Sc2Zr2O7 (C2/m)

Sc2Zr2O7 was modelled from Al2Hf2O7 (C2/m; itself made from Y2Hf2O7 by substitution) by replacing Hf by Zr, then replacing Al by Sc.

Method
Structure relaxed by r2SCAN in the program VASP. Also run on that structure: the hybrid PBE0 (VASP). Relaxed separately: PBEsol (VASP) and the machine-learned potential MACE-MPA-0.

Computing times, on virtual CPUs of a shared Intel Xeon server
Method | k-points | One run
r2SCAN (VASP) | 6×6×6 | 6.6 min on 2 CPUs
PBEsol (VASP) | 6×6×6 | 5.8 min on 1 CPU
mBJ (VASP) | 6×6×6 | 13 min on 2 CPUs
PBE0 (VASP) | 3×3×3 | 6.8 min on 8 CPUs
MACE-MPA-0 | n/a | under 1 s on 1 CPU
One run is the wall time to compute the 11-atom cell from scratch, at fixed geometry with those k-points, plus any analysis of its bands, orbitals and charges, which differs between methods.

The cell's proportions changed by 39% as it relaxed.

Structure
data_Sc2Zr2O7
_symmetry_space_group_name_H-M 'C2/m'
_symmetry_Int_Tables_number 12
_cell_length_a 6.717
_cell_length_b 8.941
_cell_length_c 5.484
_cell_angle_alpha 90
_cell_angle_beta 100.43
_cell_angle_gamma 90
loop_
_atom_site_label
_atom_site_fract_x
_atom_site_fract_y
_atom_site_fract_z
O1 0.229 0.1845 0.1958
O2 0.556 0 0.2565
O3 0 0 0.5
Sc1 0 0.3112 0
Zr1 0.2581 0 0.3975

Zr has 5 O at 1.92 to 2.27 Å; Sc has 6 O at 2.05 to 2.27 Å.

Stability
At 0 K, MACE-MPA-0 finds it unstable against strain.

Properties
Band gap (eV): r2SCAN gives 4.85, PBE0 gives 6.69, PBEsol gives 4.28
Formation energy (eV/atom): r2SCAN gives −3.667, PBEsol gives −3.437, MACE-MPA-0 gives −3.480
Volume per atom (Å³): r2SCAN gives 14.72, PBEsol gives 14.51, MACE-MPA-0 gives 15.18
Harmonic-mean electron mass (m_e): r2SCAN gives 0.850, PBEsol gives 0.865

In r2SCAN the gap is nearly direct; the valence edge is mainly O p; the conduction edge is mainly Zr d and Sc d. mBJ in the program VASP disagrees on the harmonic-mean electron mass, giving 1.814 m_e.